Crystal record: AgCu2Al (Cmmm)

The starting structure is that of Ag (Fm-3m), with 1/2 of the Ag replaced by Cu and 1/4 of the Ag replaced by Al in one ordered arrangement.

We optimised the atoms and lattice with plane-wave PBE in our DFT code, keeping the symmetry.

Computing times, on virtual CPUs of a shared Intel Xeon (Granite Rapids) server
Method | k-points | One run
PBE (our DFT code) | 8×8×12 | 39 s on 1 CPU
MS2 (VASP) | 8×8×12 | not given
One run is the wall time to compute the 4-atom cell from scratch, at fixed geometry with those k-points, plus any analysis of its bands, orbitals and charges, which differs between methods.

The density of states is a broadened average over interpolated bands, and can be 20% or more from the value at the Fermi level itself. The Fermi velocity is from interpolated bands, which at times puts it 10 to 20% too low.

The crystal is orthorhombic (Cmmm). Its primitive cell in fractional coordinates:
a, b, c = 4.375, 4.375, 2.998 Å; α, β, γ = 90°, 90°, 98.33°
Al 0 0 0.5
Cu 0 0.5 0
Cu 0.5 0 0
Ag 0.5 0.5 0.5

At 0 K, PBE finds it unstable, with imaginary vibration at the zone centre (down to 34i cm⁻¹).

Property | PBE
Formation energy (eV/atom) | −0.069
Volume per atom (Å³) | 14.20
Density of states at E_F (states/eV per atom) | 0.29
Highest phonon at Γ (cm⁻¹) | 258
Mean Fermi velocity (10⁵ m/s) | 9.8

It has no band gap in PBE. Local-orbital optB88-vdW in the program SIESTA has no result, as its relaxation didn't settle in 14 steps. Local-orbital LDA in the program CP2K has no result, as its relaxation didn't settle in 14 steps.